Relaxed structures from a DFT study of F on P's site in GaP (F-43m)

They can include metastable forms and reference structures, such as a clean host or a free molecule. Learned potentials proposed many of the starting structures, and made any amorphous part.

A periodic cell (FGa27P26, charge +2), relaxed in r2SCAN:
54
Lattice="-8.178 0 8.178 0 8.178 8.178 -8.178 8.178 0" pbc="T T T"
Ga -2.75 5.489 2.744
Ga -5.463 8.072 2.71
Ga -0.26 3.015 2.986
P -4.097 4.094 4.079
P -6.865 6.809 4.076
P -9.557 9.528 4.109
Ga -10.903 5.454 5.45
Ga -5.43 5.493 5.423
Ga -2.729 2.77 5.459
Ga -0.016 5.49 5.478
Ga -8.164 8.193 5.475
Ga -5.452 10.886 5.459
P -6.85 4.13 6.786
P -9.546 6.827 6.805
P -4.089 6.832 6.818
P -12.252 9.522 6.804
P -6.81 9.546 6.82
P -9.528 12.275 6.827
Ga -5.206 3 7.932
Ga -8.167 5.511 8.183
Ga -2.697 5.495 8.16
Ga -10.879 8.187 8.189
Ga -5.449 8.193 8.179
Ga -8.172 10.903 8.182
Ga -2.729 10.885 8.178
Ga -5.435 13.574 8.161
Ga -8.15 16.253 8.196
P -9.565 4.13 9.502
P -12.275 6.804 9.493
P -6.813 6.842 9.542
F -14.969 8.904 9.5
P -9.535 9.544 9.541
P -4.09 9.548 9.54
P -6.811 12.259 9.538
P -12.237 12.306 9.579
P -9.524 14.986 9.593
Ga -5.458 5.508 10.895
Ga -8.177 8.192 10.905
Ga -2.747 8.192 10.891
Ga -10.892 10.888 10.902
Ga -5.456 10.904 10.898
Ga -8.188 13.575 10.914
P -12.315 9.542 12.214
P -9.536 6.829 12.265
P -6.812 9.545 12.264
P -9.555 12.246 12.283
P -14.954 12.305 12.294
P -12.256 15.005 12.271
Ga -10.9 8.178 13.63
Ga -5.461 8.186 13.606
Ga -8.175 10.889 13.62
P -9.483 9.54 15.043
P -12.244 12.24 14.974
P -14.942 14.98 15.003

A periodic cell (FGa27P26), relaxed in r2SCAN:
54
Lattice="-8.178 0 8.178 0 8.178 8.178 -8.178 8.178 0" pbc="T T T"
Ga -2.678 0.067 2.736
Ga -5.446 2.735 2.729
Ga -5.425 7.982 2.746
P -9.408 9.643 3.961
P -4.085 4.097 4.091
P -6.843 6.769 4.122
Ga -10.901 5.489 5.449
Ga -8.185 8.242 5.407
Ga -5.442 0.065 5.495
Ga -2.725 2.736 5.456
Ga -8.164 2.755 5.483
Ga -5.433 5.446 5.482
P -6.844 4.147 6.844
P -4.086 6.842 6.816
P -9.573 6.913 6.778
P -6.809 9.57 6.798
P -9.539 12.28 6.816
P -12.395 9.638 6.946
Ga -8.214 5.562 8.141
Ga -10.871 2.755 8.189
Ga -2.75 5.451 8.165
Ga -10.945 8.241 8.167
Ga -5.449 8.22 8.175
Ga -8.18 10.915 8.173
Ga -5.433 13.591 8.161
Ga -8.196 16.164 8.153
Ga -5.753 2.799 8.479
P -9.51 4.146 9.511
P -12.23 6.766 9.508
P -6.812 6.87 9.54
F -14.966 8.526 9.525
P -9.556 9.57 9.544
P -4.069 9.568 9.537
P -6.812 12.263 9.541
P -12.297 12.327 9.571
P -9.566 14.952 9.576
Ga -7.88 2.806 10.607
Ga -10.874 5.445 10.92
Ga -5.414 5.565 10.941
Ga -8.177 8.22 10.902
Ga -10.934 10.936 10.889
Ga -8.189 13.592 10.92
P -12.323 9.536 12.206
P -14.962 12.328 12.237
P -9.536 6.841 12.263
P -6.817 9.568 12.282
P -9.561 12.255 12.29
P -12.228 15.094 12.303
Ga -8.191 5.449 13.601
Ga -10.905 8.197 13.623
Ga -13.642 10.935 13.597
P -9.486 9.532 15.047
P -12.239 12.254 14.967
P -14.957 14.947 14.961

A periodic cell (FGa27P26, charge +1, atomic moments summing to 0.5 μB), relaxed in r2SCAN:
54
Lattice="-8.178 0 8.178 0 8.178 8.178 -8.178 8.178 0" pbc="T T T"
Ga -2.723 2.729 0.007
Ga -2.73 0.024 2.726
Ga -5.453 2.735 2.724
Ga -5.457 8.079 2.716
P -4.09 4.097 4.084
P -6.848 6.809 4.089
P -9.522 9.56 4.073
Ga -5.447 0.023 5.444
Ga -5.432 5.477 5.442
Ga -5.459 10.908 5.45
Ga -8.17 2.732 5.451
Ga -2.723 2.756 5.454
Ga -10.904 5.463 5.451
Ga -8.177 8.202 5.457
P -6.836 4.128 6.801
P -9.549 6.84 6.802
P -4.087 6.835 6.817
P -12.281 9.56 6.832
P -6.814 9.552 6.816
P -9.532 12.277 6.821
Ga -5.389 2.86 8.114
Ga -8.18 5.503 8.169
Ga -2.713 5.478 8.161
Ga -10.895 8.201 8.174
Ga -5.452 8.197 8.18
Ga -8.175 10.912 8.18
Ga -5.437 13.601 8.164
Ga -8.162 16.259 8.189
P -9.549 4.129 9.515
P -12.262 6.809 9.504
P -6.813 6.838 9.54
F -14.983 8.847 9.531
P -9.54 9.551 9.54
P -4.087 9.552 9.543
P -6.811 12.271 9.54
P -12.253 12.305 9.563
P -9.537 14.988 9.579
Ga -10.909 5.476 10.92
Ga -5.445 5.502 10.907
Ga -8.174 8.197 10.901
Ga -10.903 10.909 10.896
Ga -8.186 13.6 10.915
Ga -8.242 2.863 10.967
P -12.31 9.55 12.221
P -9.536 6.835 12.266
P -6.812 9.551 12.268
P -14.968 12.306 12.277
P -9.554 12.257 12.281
P -12.253 15.019 12.276
Ga -8.191 5.477 13.638
Ga -10.901 8.188 13.63
P -9.492 9.55 15.038
P -12.25 12.253 14.978
P -14.953 14.987 14.992

A periodic cell (FGa27P26, charge +2), relaxed in r2SCAN:
54
Lattice="-8.178 0 8.178 0 8.178 8.178 -8.178 8.178 0" pbc="T T T"
Ga -2.744 5.465 2.745
Ga -5.314 8.016 2.814
Ga -0.267 2.993 2.981
P -4.098 4.078 4.082
P -6.848 6.801 4.071
P -9.565 9.51 4.108
Ga -2.746 2.747 5.471
Ga -5.434 5.445 5.454
Ga -0.022 5.467 5.469
Ga -8.163 8.181 5.468
Ga -2.707 8.151 5.466
Ga -5.454 10.877 5.468
P -6.849 4.061 6.8
P -9.528 6.792 6.791
P -4.09 6.81 6.819
P -12.26 9.477 6.79
P -6.81 9.53 6.817
P -9.534 12.255 6.822
Ga -5.359 2.769 8.044
Ga -5.45 13.575 8.15
Ga -8.163 5.465 8.17
Ga -2.717 5.454 8.163
Ga -10.861 8.165 8.157
Ga -5.451 8.174 8.177
Ga -8.173 10.89 8.175
Ga -2.745 10.876 8.163
F -14.903 9.226 9.147
P -9.574 4.106 9.496
P -12.258 6.788 9.475
P -6.812 6.808 9.531
P -9.532 9.522 9.527
P -4.09 9.532 9.532
P -6.804 12.245 9.526
P -9.497 15.011 9.546
P -12.28 12.235 9.556
Ga -5.457 5.463 10.884
Ga -8.172 8.171 10.89
Ga -2.736 8.172 10.874
Ga -10.88 10.884 10.882
Ga -5.452 10.891 10.892
Ga -8.174 13.592 10.873
P -6.807 9.523 12.246
P -9.536 12.25 12.243
P -12.243 14.967 12.237
P -9.535 6.813 12.258
P -12.266 9.552 12.25
P -14.96 12.278 12.292
Ga -5.444 8.148 13.569
Ga -8.179 10.88 13.586
Ga -10.891 13.612 13.607
P -9.504 9.55 15.007
P -12.249 12.246 14.967
P -14.942 14.97 14.97
Ga -16.302 16.318 16.302

A periodic cell (FGa27P26, charge +2), relaxed in r2SCAN:
54
Lattice="-8.178 0 8.178 0 8.178 8.178 -8.178 8.178 0" pbc="T T T"
Ga -2.726 5.454 2.754
Ga -0.185 2.878 2.865
Ga -5.255 7.973 2.947
P -4.1 4.087 4.094
P -6.862 6.804 4.112
P -9.562 9.514 4.104
Ga -2.725 2.759 5.464
Ga -10.925 5.469 5.457
Ga -5.437 5.457 5.465
Ga -0.022 5.485 5.484
Ga -8.178 8.204 5.493
Ga -2.717 8.163 5.478
Ga -5.483 10.912 5.487
P -6.872 4.109 6.807
P -9.559 6.829 6.816
P -4.098 6.823 6.834
P -12.265 9.519 6.816
P -6.822 9.548 6.84
P -9.538 12.273 6.835
Ga -5.278 2.936 7.988
Ga -8.193 5.499 8.191
Ga -2.71 5.481 8.178
Ga -10.883 8.2 8.199
Ga -5.462 8.187 8.192
Ga -0.046 8.195 8.183
Ga -8.184 10.91 8.194
Ga -2.781 10.906 8.169
Ga -5.485 13.616 8.185
F -15.347 9.39 9.344
P -9.573 4.098 9.499
P -12.268 6.806 9.516
P -6.829 6.83 9.548
P -4.108 9.549 9.548
P -9.542 9.55 9.557
P -12.266 12.29 9.587
P -6.826 12.267 9.555
P -9.541 15.017 9.58
Ga -5.479 5.49 10.91
Ga -8.182 8.191 10.911
Ga -2.77 8.186 10.905
Ga -10.89 10.908 10.907
Ga -5.466 10.907 10.909
Ga -8.195 13.614 10.899
P -9.541 6.825 12.27
P -12.267 9.584 12.295
P -6.829 9.552 12.271
P -14.986 12.277 12.278
P -9.561 12.283 12.278
P -12.286 15.002 12.279
Ga -5.477 8.191 13.617
Ga -8.201 10.902 13.609
P -9.554 9.577 15.007
P -12.29 12.286 14.992
P -14.984 15.031 15.03

A periodic cell (FGa27P26, charge +1, atomic moments summing to 0.5 μB), relaxed in r2SCAN:
54
Lattice="-8.178 0 8.178 0 8.178 8.178 -8.178 8.178 0" pbc="T T T"
Ga -2.746 2.754 0.01
Ga -5.464 5.46 0.004
Ga -2.736 0.03 2.724
Ga -5.459 2.741 2.725
Ga -8.181 5.469 2.711
Ga -2.728 5.465 2.75
Ga -0.036 2.788 2.786
Ga -5.33 8.079 2.873
P -4.103 4.103 4.093
P -6.848 6.828 4.11
P -9.551 9.558 4.099
Ga -10.918 5.479 5.447
Ga -2.746 2.758 5.471
Ga -5.444 5.461 5.472
Ga -0.026 5.48 5.471
Ga -8.192 8.215 5.478
Ga -2.724 8.184 5.467
Ga -5.471 10.937 5.479
P -6.86 4.102 6.814
P -9.551 6.83 6.814
P -4.095 6.835 6.827
P -12.285 9.526 6.825
P -6.817 9.559 6.828
P -9.549 12.281 6.831
Ga -5.478 2.734 8.118
Ga -8.197 5.481 8.189
Ga -2.732 5.472 8.183
Ga -10.892 8.198 8.184
Ga -5.461 8.197 8.189
Ga -8.182 10.921 8.184
F -15.052 9.48 9.028
P -9.543 4.097 9.544
P -12.274 6.831 9.53
P -6.823 6.829 9.542
P -9.543 9.557 9.545
P -4.095 9.56 9.542
P -12.31 12.253 9.547
P -6.818 12.281 9.544
P -9.512 15.052 9.544
Ga -5.466 5.474 10.905
Ga -8.182 8.194 10.902
Ga -10.903 10.926 10.892
P -9.545 6.837 12.271
P -12.262 9.594 12.292
P -6.827 9.562 12.261
P -14.992 12.297 12.288
P -9.559 12.305 12.25
P -12.27 15.011 12.254
Ga -5.458 8.197 13.601
Ga -8.197 10.937 13.595
P -9.551 9.599 14.984
P -12.27 12.294 14.998
P -14.972 15.016 14.991
Ga -8.184 8.207 16.278

A periodic cell (FGa27P26, charge +1, atomic moments summing to 0.5 μB), relaxed in r2SCAN:
54
Lattice="-8.178 0 8.178 0 8.178 8.178 -8.178 8.178 0" pbc="T T T"
Ga -8.172 10.907 2.75
P -6.791 6.82 4.049
P -4.068 4.063 4.065
P -9.51 9.497 4.061
Ga -10.877 5.442 5.436
Ga -5.417 5.433 5.431
Ga -8.146 8.16 5.441
Ga -10.883 10.892 5.431
P -6.795 4.049 6.813
P -9.509 6.795 6.794
P -4.066 6.794 6.799
P -12.245 9.495 6.812
P -6.788 9.518 6.801
P -9.514 12.235 6.798
Ga -0.111 8.051 8.034
Ga -10.893 13.591 8.141
Ga -8.151 5.439 8.157
Ga -10.857 8.155 8.164
Ga -5.43 8.159 8.161
Ga -13.557 10.897 8.158
Ga -8.148 10.883 8.161
P -9.505 4.059 9.513
P -12.257 6.817 9.512
P -6.789 6.792 9.52
P -9.504 9.518 9.525
P -4.068 9.522 9.52
P -6.788 12.245 9.524
P -9.53 14.962 9.538
P -12.239 12.231 9.555
F -14.586 9.525 9.848
Ga -10.886 5.437 10.893
Ga -13.548 8.182 10.929
Ga -8.146 8.157 10.883
Ga -2.723 8.163 10.884
Ga -10.841 10.887 10.894
Ga -5.431 10.881 10.883
Ga -13.603 13.626 10.885
Ga -8.138 13.61 10.879
P -9.511 6.792 12.243
P -6.789 9.518 12.248
P -14.941 12.235 12.244
P -12.219 9.556 12.268
P -9.503 12.265 12.254
P -12.243 14.974 12.255
Ga -10.882 8.14 13.605
Ga -13.602 10.889 13.636
Ga -8.144 10.89 13.596
Ga -16.348 13.593 13.597
Ga -13.609 16.341 13.603
P -9.537 9.553 14.956
P -12.242 12.264 14.98
P -14.96 14.964 14.969
Ga -10.897 10.895 16.344
Ga -13.612 13.609 16.348

A periodic cell (FGa27P26), relaxed in r2SCAN:
54
Lattice="-8.178 0 8.178 0 8.178 8.178 -8.178 8.178 0" pbc="T T T"
Ga -2.709 2.724 0.02
Ga -5.45 2.714 2.738
Ga -2.702 5.412 2.738
Ga -10.861 8.226 2.741
Ga -5.418 7.965 2.755
P -9.42 9.63 3.964
P -4.087 4.07 4.104
P -6.853 6.756 4.128
Ga -0.021 5.415 5.423
Ga -8.196 8.23 5.406
Ga -8.165 2.728 5.474
Ga -5.45 5.418 5.484
Ga -10.904 5.469 5.456
Ga -13.627 8.222 5.503
Ga -10.925 10.864 5.463
P -4.091 6.816 6.81
P -9.575 6.894 6.785
P -6.817 9.543 6.805
P -9.56 12.243 6.808
P -6.846 4.106 6.852
P -12.417 9.623 6.959
Ga -8.221 5.527 8.138
Ga -8.244 16.124 8.114
Ga -2.764 5.418 8.167
Ga -10.959 8.222 8.164
Ga -5.457 8.185 8.178
Ga -8.193 10.893 8.173
Ga -5.441 13.566 8.171
Ga -5.779 2.748 8.502
P -9.513 4.11 9.516
P -12.229 6.742 9.514
P -6.821 6.83 9.542
F -14.914 8.473 9.484
P -9.56 9.538 9.544
P -4.084 9.536 9.544
P -6.82 12.235 9.547
P -12.312 12.292 9.562
P -9.575 14.93 9.573
Ga -7.895 2.776 10.616
Ga -5.42 5.529 10.944
Ga -8.187 8.181 10.905
Ga -10.938 10.913 10.881
Ga -8.193 13.573 10.924
P -12.332 9.523 12.203
P -14.979 12.292 12.235
P -9.554 6.811 12.273
P -6.823 9.534 12.279
P -9.569 12.23 12.291
P -12.238 15.068 12.304
Ga -10.917 8.188 13.621
Ga -13.654 10.91 13.601
P -9.503 9.518 15.038
P -12.245 12.229 14.972
P -14.973 14.917 14.96

A periodic cell (FGa64P63, charge +2), relaxed in r2SCAN:
128
Lattice="-10.904 0 10.904 0 10.904 10.904 -10.904 10.904 0" pbc="T T T"
Ga -5.462 2.735 2.729
Ga -8.177 5.451 2.727
Ga -2.759 5.498 2.747
Ga -5.452 8.182 2.733
Ga -8.184 10.787 2.714
Ga -0.268 3.009 2.993
P -4.096 4.099 4.09
P -6.821 6.824 4.083
P -9.583 9.533 4.086
P -12.289 12.248 4.111
Ga -8.176 2.734 5.442
Ga -2.756 2.753 5.481
Ga -5.454 5.472 5.452
Ga -0.021 5.498 5.485
Ga -13.633 8.18 5.454
Ga -8.171 8.185 5.45
Ga -2.736 8.198 5.461
Ga -10.893 10.913 5.484
Ga -8.183 13.621 5.471
P -6.816 4.099 6.809
P -9.553 6.83 6.802
P -4.089 6.825 6.815
P -12.271 9.546 6.813
P -6.821 9.552 6.808
P -14.996 12.263 6.816
P -9.541 12.275 6.829
P -12.269 15.003 6.821
Ga -8.158 5.498 8.145
Ga -5.429 2.754 8.153
Ga -13.631 5.455 8.177
Ga -2.726 5.471 8.18
Ga -16.354 8.179 8.175
Ga -10.902 8.191 8.179
Ga -5.443 8.198 8.168
Ga -0.009 8.183 8.178
Ga -13.627 10.91 8.181
Ga -8.173 10.907 8.185
Ga -10.908 13.639 8.188
Ga -5.452 13.627 8.178
Ga -8.18 16.346 8.176
P -9.575 4.13 9.521
P -12.273 6.827 9.535
P -6.811 6.837 9.537
P -14.994 9.546 9.537
P -9.545 9.553 9.538
P -4.082 9.552 9.546
P -17.7 12.246 9.521
P -12.27 12.271 9.539
P -6.816 12.274 9.542
P -14.988 15.002 9.541
P -9.541 14.996 9.542
P -12.262 17.728 9.546
Ga -7.92 3 10.644
Ga -10.892 5.522 10.915
Ga -5.42 5.498 10.884
Ga -13.629 8.191 10.906
Ga -8.168 8.21 10.894
Ga -2.724 8.185 10.896
Ga -16.324 10.911 10.914
Ga -10.903 10.915 10.905
Ga -5.459 10.907 10.898
Ga -13.621 13.638 10.901
Ga -8.18 13.633 10.905
Ga -2.745 13.62 10.906
Ga -5.452 16.346 10.905
Ga -10.906 16.355 10.902
Ga -8.166 19.036 10.888
Ga -10.883 21.697 10.922
P -12.287 4.131 12.233
P -17.718 9.529 12.224
F -20.433 11.618 12.243
P -15.005 6.828 12.255
P -9.541 6.865 12.266
P -12.27 9.553 12.262
P -6.812 9.554 12.271
P -14.98 12.273 12.267
P -9.541 12.272 12.267
P -4.103 12.275 12.267
P -17.701 15.033 12.3
P -12.266 14.995 12.266
P -6.816 14.996 12.267
P -14.981 17.733 12.278
P -9.541 17.714 12.266
P -12.265 20.438 12.308
Ga -8.192 5.521 13.617
Ga -10.914 8.21 13.639
Ga -5.454 8.191 13.627
Ga -13.623 10.907 13.635
Ga -8.179 10.916 13.629
Ga -2.759 10.913 13.619
Ga -16.336 13.622 13.625
Ga -10.902 13.633 13.628
Ga -13.63 16.347 13.627
Ga -10.918 19.037 13.642
P -17.784 12.281 14.927
P -12.272 6.837 14.997
P -15 9.551 14.986
P -9.536 9.553 14.995
P -12.266 12.274 14.991
P -6.812 12.272 14.996
P -20.413 15.034 15.013
P -14.999 14.992 14.995
P -9.54 14.996 14.991
P -17.714 17.73 14.997
P -12.281 17.702 15.007
P -14.992 20.45 14.996
Ga -16.376 10.906 16.335
Ga -10.909 10.907 16.348
Ga -8.181 8.189 16.354
Ga -5.457 10.909 16.351
Ga -13.629 13.628 16.354
Ga -10.902 16.347 16.355
Ga -16.356 16.358 16.356
P -12.261 9.551 17.725
P -14.991 12.269 17.719
P -9.541 12.274 17.706
P -17.717 14.99 17.712
P -12.27 14.992 17.724
P -20.435 17.732 17.731
P -14.993 17.72 17.718
P -17.715 20.449 17.719
Ga -8.19 10.909 19.049
Ga -13.607 10.907 19.104
Ga -10.901 13.622 19.062
P -14.987 14.991 20.442
P -17.705 17.7 20.43
P -20.405 20.434 20.444
P -12.198 12.28 20.512

A periodic cell (FGa64P63, charge +1, atomic moments summing to 0.5 μB), relaxed in r2SCAN:
128
Lattice="-10.904 0 10.904 0 10.904 10.904 -10.904 10.904 0" pbc="T T T"
Ga -2.724 2.723 0.005
Ga -5.444 5.446 0
Ga -2.732 0.013 2.725
Ga -5.454 2.73 2.725
Ga -8.177 5.449 2.727
Ga -2.737 5.473 2.738
Ga -5.45 8.178 2.732
Ga -8.178 10.782 2.726
P -4.088 4.092 4.087
P -6.815 6.816 4.089
P -9.572 9.522 4.095
P -12.244 12.275 4.066
Ga -8.179 2.73 5.45
Ga -2.724 2.737 5.449
Ga -8.185 13.627 5.449
Ga -5.452 0.006 5.452
Ga -10.904 5.446 5.46
Ga -5.45 5.455 5.454
Ga -0.013 5.473 5.463
Ga -13.631 8.179 5.452
Ga -8.172 8.178 5.454
Ga -10.904 10.916 5.457
P -6.817 4.092 6.815
P -9.544 6.823 6.811
P -4.089 6.821 6.815
P -6.819 9.55 6.81
P -12.27 9.551 6.808
P -14.994 12.273 6.815
P -9.541 12.272 6.814
P -12.265 14.996 6.815
Ga -8.179 0.012 8.173
Ga -10.899 2.724 8.18
Ga -5.455 2.737 8.181
Ga -13.629 5.454 8.178
Ga -8.166 5.473 8.167
Ga -2.729 5.455 8.175
Ga -16.355 8.18 8.176
Ga -10.905 8.19 8.172
Ga -5.447 8.191 8.173
Ga -0.007 8.178 8.175
Ga -13.63 10.911 8.178
Ga -8.18 10.909 8.179
Ga -10.904 13.634 8.18
Ga -8.178 16.349 8.17
P -9.56 4.119 9.53
P -12.275 6.833 9.533
P -6.812 6.83 9.538
P -9.543 9.547 9.539
P -14.999 9.551 9.537
P -4.084 9.55 9.545
P -12.269 12.272 9.54
P -6.813 12.27 9.539
P -14.994 14.996 9.543
P -9.539 14.995 9.539
P -12.267 17.72 9.541
P -17.743 12.275 9.565
Ga -8.125 2.85 10.849
Ga -10.909 5.487 10.898
Ga -5.442 5.472 10.892
Ga -13.636 8.19 10.903
Ga -8.177 8.19 10.902
Ga -2.728 8.178 10.898
Ga -16.351 10.916 10.904
Ga -10.905 10.911 10.903
Ga -5.454 10.909 10.905
Ga -13.629 13.634 10.904
Ga -8.178 13.631 10.903
Ga -10.906 16.353 10.902
Ga -8.168 19.047 10.893
Ga -10.902 21.687 10.905
P -12.278 4.119 12.248
P -17.713 9.522 12.236
P -14.997 6.823 12.263
P -9.542 6.83 12.266
P -12.269 9.547 12.265
P -6.813 9.547 12.268
F -20.441 11.499 12.261
P -14.994 12.271 12.267
P -9.541 12.27 12.267
P -4.088 12.272 12.267
P -17.711 15.021 12.285
P -12.269 14.995 12.269
P -6.813 14.995 12.265
P -14.989 17.727 12.27
P -9.541 17.711 12.267
P -12.273 20.427 12.299
Ga -8.175 5.487 13.634
Ga -10.905 8.191 13.631
Ga -5.447 8.19 13.63
Ga -13.629 10.909 13.629
Ga -8.177 10.911 13.63
Ga -16.359 13.627 13.623
Ga -10.905 13.631 13.63
Ga -13.639 16.35 13.63
Ga -10.915 19.047 13.64
Ga -10.962 2.853 13.686
P -17.776 12.266 14.936
P -12.27 6.83 14.996
P -9.539 9.547 14.994
P -14.998 9.55 14.989
P -12.269 12.27 14.994
P -6.814 12.272 14.994
P -20.427 15.022 15.003
P -15.002 14.985 14.994
P -9.543 14.995 14.995
P -17.712 17.736 15
P -12.278 17.701 15.003
P -14.987 20.455 14.995
Ga -16.375 10.908 16.337
Ga -13.635 8.191 16.361
Ga -8.178 8.19 16.361
Ga -10.903 10.909 16.354
Ga -13.633 13.629 16.358
Ga -16.357 16.358 16.354
P -12.263 9.55 17.724
P -14.993 12.264 17.718
P -9.541 12.272 17.72
P -17.718 14.986 17.709
P -12.269 14.985 17.727
P -20.442 17.727 17.723
P -14.993 17.719 17.719
P -17.716 20.455 17.725
Ga -13.612 10.908 19.1
Ga -16.354 13.629 19.079
P -14.984 14.986 20.443
P -17.708 17.701 20.434
P -20.414 20.425 20.438
P -12.211 12.266 20.501

A periodic cell (FGa27P26, charge +2), relaxed in r2SCAN:
54
Lattice="-8.178 0 8.178 0 8.178 8.178 -8.178 8.178 0" pbc="T T T"
Ga -5.361 8.081 2.728
Ga -2.75 5.474 2.751
Ga -0.274 3.006 2.996
P -4.102 4.085 4.088
P -6.837 6.828 4.055
P -9.567 9.516 4.116
Ga -2.751 2.754 5.476
Ga -5.441 5.455 5.454
Ga -0.027 5.475 5.477
Ga -8.157 8.186 5.467
Ga -2.724 8.162 5.455
Ga -5.455 10.883 5.468
P -6.837 4.058 6.824
P -9.521 6.795 6.79
P -4.092 6.816 6.819
P -12.252 9.478 6.796
P -6.81 9.537 6.822
P -9.54 12.263 6.829
Ga -5.363 2.731 8.083
Ga -8.162 5.47 8.176
Ga -2.725 5.458 8.168
Ga -10.852 8.161 8.16
Ga -5.453 8.177 8.179
Ga -8.174 10.897 8.179
Ga -2.743 10.883 8.175
Ga -5.44 13.573 8.156
F -14.745 9.215 9.231
P -9.573 4.115 9.505
P -12.254 6.791 9.475
P -6.813 6.815 9.537
P -9.53 9.527 9.531
P -4.093 9.538 9.535
P -6.804 12.251 9.531
P -12.28 12.235 9.563
P -9.5 15.013 9.56
Ga -5.455 5.469 10.886
Ga -8.172 8.178 10.896
Ga -2.74 8.184 10.881
Ga -10.877 10.891 10.889
Ga -5.453 10.897 10.898
Ga -8.165 13.601 10.886
P -12.283 9.56 12.235
P -12.243 14.972 12.243
P -9.538 6.821 12.264
P -6.806 9.529 12.254
P -14.961 12.291 12.299
P -9.529 12.254 12.252
Ga -5.438 8.157 13.573
Ga -8.168 10.892 13.599
Ga -10.887 13.617 13.61
P -9.505 9.559 15.011
P -12.244 12.246 14.968
P -14.934 14.972 14.978
Ga -16.328 16.29 16.286

A periodic cell (FGa64P63), relaxed in r2SCAN:
128
Lattice="-10.904 0 10.904 0 10.904 10.904 -10.904 10.904 0" pbc="T T T"
Ga -5.445 2.722 2.727
Ga -5.426 8.135 2.737
Ga -8.16 10.673 2.749
Ga -13.584 10.95 2.732
P -12.095 12.346 3.915
P -4.071 4.077 4.084
P -6.807 6.787 4.102
P -9.575 9.465 4.13
Ga -10.912 10.948 5.404
Ga -5.484 10.902 5.422
Ga -13.558 13.609 5.379
Ga -8.181 2.721 5.46
Ga -5.442 5.423 5.466
Ga -8.171 8.135 5.481
Ga -13.631 8.185 5.451
Ga -2.732 8.18 5.455
Ga -16.346 10.922 5.465
P -6.825 4.078 6.835
P -9.554 6.799 6.833
P -4.092 6.809 6.816
P -6.821 9.538 6.81
P -12.273 9.582 6.783
P -14.996 12.302 6.817
P -9.539 12.271 6.799
P -12.263 14.982 6.796
Ga -10.914 8.215 8.15
Ga -10.889 2.737 8.208
Ga -8.182 5.447 8.198
Ga -2.742 5.423 8.165
Ga -13.632 5.462 8.178
Ga -0.013 8.138 8.152
Ga -16.358 8.185 8.178
Ga -5.452 8.181 8.176
Ga -19.078 10.949 8.227
Ga -13.645 10.921 8.166
Ga -8.182 10.91 8.172
Ga -2.71 10.901 8.196
Ga -10.906 13.625 8.17
Ga -8.176 16.334 8.162
Ga -16.433 13.611 8.254
P -6.819 6.826 9.542
P -12.299 6.88 9.511
P -9.544 9.55 9.535
P -4.087 9.539 9.544
P -15.028 9.581 9.539
P -12.272 12.269 9.538
P -6.814 12.265 9.538
P -9.542 14.983 9.535
P -12.28 17.692 9.531
P -9.567 4.125 9.572
P -15.013 14.982 9.55
P -17.897 12.345 9.717
Ga -13.602 2.736 10.92
Ga -5.474 5.447 10.905
Ga -10.945 5.525 10.869
Ga -2.754 8.138 10.893
Ga -13.66 8.217 10.897
Ga -8.181 8.191 10.906
Ga -16.407 10.947 10.899
Ga -10.908 10.908 10.902
Ga -5.447 10.91 10.906
Ga -13.639 13.624 10.905
Ga -8.178 13.627 10.903
Ga -10.912 16.339 10.899
Ga -5.44 16.336 10.899
Ga -8.167 19.023 10.892
Ga -10.942 21.582 10.872
Ga -8.532 2.785 11.252
P -12.244 4.127 12.245
P -17.68 9.466 12.24
P -14.978 6.8 12.256
P -9.544 6.835 12.267
P -12.275 9.551 12.267
P -6.81 9.55 12.269
F -20.42 11.143 12.262
P -15.011 12.271 12.271
P -9.543 12.266 12.267
P -4.076 12.272 12.263
P -17.754 15.03 12.288
P -12.275 14.984 12.269
P -6.811 14.983 12.266
P -15.011 17.705 12.277
P -9.542 17.688 12.268
P -12.306 20.373 12.3
Ga -10.566 2.795 13.288
Ga -13.616 5.449 13.63
Ga -10.905 8.19 13.629
Ga -5.425 8.216 13.638
Ga -13.638 10.911 13.628
Ga -8.177 10.908 13.633
Ga -16.393 13.639 13.608
Ga -10.907 13.626 13.631
Ga -13.65 16.334 13.634
Ga -8.174 16.339 13.637
Ga -10.919 19.019 13.645
Ga -8.145 5.526 13.668
P -17.796 12.244 14.918
P -12.269 6.827 14.993
P -14.999 9.538 14.99
P -9.543 9.551 15
P -12.272 12.265 14.996
P -6.814 12.269 14.996
P -20.428 15.033 14.965
P -15.018 14.974 14.998
P -9.545 14.984 15
P -12.289 17.682 15.011
P -17.691 17.783 15.023
P -14.962 20.487 14.997
Ga -10.907 5.45 16.339
Ga -19.105 13.639 16.321
Ga -8.173 8.216 16.384
Ga -10.904 10.911 16.362
Ga -13.636 13.627 16.358
Ga -10.91 16.336 16.372
Ga -16.359 16.364 16.356
P -12.267 9.538 17.722
P -14.999 12.253 17.713
P -9.548 12.271 17.735
P -17.717 14.974 17.697
P -12.275 14.977 17.739
P -20.437 17.705 17.703
P -14.995 17.726 17.718
P -17.718 20.485 17.752
Ga -16.354 13.626 19.077
P -14.976 14.977 20.439
P -17.704 17.685 20.426
P -20.419 20.374 20.408
P -12.204 12.245 20.51
